Relaxed structures: Ba2Mg4Sn3Sb

In Ba2Mg4Sn3Sb, one Sb atom in 4 was replaced by Si, Ge or Bi. All runs used one cell of 40 atoms, in which the atoms and the lattice relaxed.

Ba2Mg4Sn3Sb (P-4m2), relaxed in r2SCAN:
{"group": "P-4m2", "cell": {"a": 4.982, "c": 11.882}, "sites": [["Ba", "2g", 0, 0.5, 0.2549], ["Mg", "1a", 0, 0, 0], ["Mg", "1b", 0.5, 0.5, 0], ["Mg", "2g", 0, 0.5, 0.629], ["Sb", "1d", 0, 0, 0.5], ["Sn", "1c", 0.5, 0.5, 0.5], ["Sn", "2g", 0, 0.5, 0.865]]}

Ba2Mg4Sn3Sb (P-4m2), relaxed in PBEsol:
{"group": "P-4m2", "cell": {"a": 4.924, "c": 11.813}, "sites": [["Ba", "2g", 0, 0.5, 0.2557], ["Mg", "1a", 0, 0, 0], ["Mg", "1b", 0.5, 0.5, 0], ["Mg", "2g", 0, 0.5, 0.6299], ["Sb", "1d", 0, 0, 0.5], ["Sn", "1c", 0.5, 0.5, 0.5], ["Sn", "2g", 0, 0.5, 0.8644]]}

Si substituting for Sb in Ba2Mg4Sn3Sb (P-4m2), 1 in 4, relaxed in r2SCAN:
{"group": "I-4m2", "cell": {"a": 9.887, "c": 23.846}, "sites": [["Ba", "8i", 0, 0.2499, 0.1219], ["Ba", "8i", 0, 0.2523, 0.6218], ["Mg", "2c", 0, 0.5, 0.25], ["Mg", "2d", 0, 0.5, 0.75], ["Mg", "4e", 0, 0, 0.2506], ["Mg", "8h", 0.2498, 0.2502, 0.25], ["Mg", "8i", 0, 0.2338, 0.9359], ["Mg", "8i", 0, 0.2508, 0.4363], ["Sb", "2b", 0, 0, 0.5], ["Sb", "4f", 0, 0.5, 0.5022], ["Si", "2a", 0, 0, 0], ["Sn", "8g", 0.2461, 0.2461, 0], ["Sn", "8i", 0, 0.2497, 0.8179], ["Sn", "8i", 0, 0.2503, 0.3185]]}

Si substituting for Sb in Ba2Mg4Sn3Sb (P-4m2), 1 in 4, relaxed in PBEsol:
{"group": "I-4m2", "cell": {"a": 9.771, "c": 23.71}, "sites": [["Ba", "8i", 0, 0.25, 0.1216], ["Ba", "8i", 0, 0.2521, 0.6216], ["Mg", "2c", 0, 0.5, 0.25], ["Mg", "2d", 0, 0.5, 0.75], ["Mg", "4e", 0, 0, 0.2504], ["Mg", "8h", 0.2499, 0.2501, 0.25], ["Mg", "8i", 0, 0.2334, 0.9356], ["Mg", "8i", 0, 0.2512, 0.4357], ["Sb", "2b", 0, 0, 0.5], ["Sb", "4f", 0, 0.5, 0.5026], ["Si", "2a", 0, 0, 0], ["Sn", "8g", 0.2465, 0.2465, 0], ["Sn", "8i", 0, 0.2499, 0.8183], ["Sn", "8i", 0, 0.2503, 0.3188]]}

Ge substituting for Sb in Ba2Mg4Sn3Sb (P-4m2), 1 in 4, relaxed in r2SCAN:
{"group": "I-4m2", "cell": {"a": 9.894, "c": 23.851}, "sites": [["Ba", "8i", 0, 0.2501, 0.1221], ["Ba", "8i", 0, 0.252, 0.6219], ["Ge", "2a", 0, 0, 0], ["Mg", "2c", 0, 0.5, 0.25], ["Mg", "2d", 0, 0.5, 0.75], ["Mg", "4e", 0, 0, 0.2505], ["Mg", "8h", 0.2499, 0.2501, 0.25], ["Mg", "8i", 0, 0.2358, 0.9358], ["Mg", "8i", 0, 0.2506, 0.4361], ["Sb", "2b", 0, 0, 0.5], ["Sb", "4f", 0, 0.5, 0.502], ["Sn", "8g", 0.2466, 0.2466, 0], ["Sn", "8i", 0, 0.2497, 0.8178], ["Sn", "8i", 0, 0.2503, 0.3184]]}

Ge substituting for Sb in Ba2Mg4Sn3Sb (P-4m2), 1 in 4, relaxed in PBEsol:
{"group": "I-4m2", "cell": {"a": 9.781, "c": 23.713}, "sites": [["Ba", "8i", 0, 0.2503, 0.1218], ["Ba", "8i", 0, 0.2518, 0.6217], ["Ge", "2a", 0, 0, 0], ["Mg", "2c", 0, 0.5, 0.25], ["Mg", "2d", 0, 0.5, 0.75], ["Mg", "4e", 0, 0, 0.2503], ["Mg", "8h", 0.2499, 0.2501, 0.25], ["Mg", "8i", 0, 0.2356, 0.9354], ["Mg", "8i", 0, 0.251, 0.4356], ["Sb", "2b", 0, 0, 0.5], ["Sb", "4f", 0, 0.5, 0.5023], ["Sn", "8g", 0.2471, 0.2471, 0], ["Sn", "8i", 0, 0.25, 0.8183], ["Sn", "8i", 0, 0.2502, 0.3186]]}

Bi substituting for Sb in Ba2Mg4Sn3Sb (P-4m2), 1 in 4, relaxed in r2SCAN:
{"group": "I-4m2", "cell": {"a": 9.98, "c": 23.786}, "sites": [["Ba", "8i", 0, 0.2488, 0.6228], ["Ba", "8i", 0, 0.2508, 0.1232], ["Bi", "2a", 0, 0, 0], ["Mg", "2c", 0, 0.5, 0.25], ["Mg", "2d", 0, 0.5, 0.75], ["Mg", "4e", 0, 0, 0.2501], ["Mg", "8h", 0.2499, 0.2501, 0.25], ["Mg", "8i", 0, 0.2497, 0.4359], ["Mg", "8i", 0, 0.2546, 0.9343], ["Sb", "2b", 0, 0, 0.5], ["Sb", "4f", 0, 0.5, 0.0003], ["Sn", "8g", 0.249, 0.249, 0], ["Sn", "8i", 0, 0.25, 0.3176], ["Sn", "8i", 0, 0.25, 0.817]]}

Bi substituting for Sb in Ba2Mg4Sn3Sb (P-4m2), 1 in 4, relaxed in PBEsol:
{"group": "I-4m2", "cell": {"a": 9.867, "c": 23.649}, "sites": [["Ba", "8i", 0, 0.2489, 0.6225], ["Ba", "8i", 0, 0.2509, 0.1229], ["Bi", "2a", 0, 0, 0], ["Mg", "2c", 0, 0.5, 0.25], ["Mg", "2d", 0, 0.5, 0.75], ["Mg", "4e", 0, 0, 0.2501], ["Mg", "8h", 0.2499, 0.2501, 0.25], ["Mg", "8i", 0, 0.2495, 0.4353], ["Mg", "8i", 0, 0.2547, 0.934], ["Sb", "2b", 0, 0, 0.5], ["Sb", "4f", 0, 0.5, 0.0005], ["Sn", "8g", 0.2492, 0.2492, 0], ["Sn", "8i", 0, 0.25, 0.8173], ["Sn", "8i", 0, 0.25, 0.3179]]}
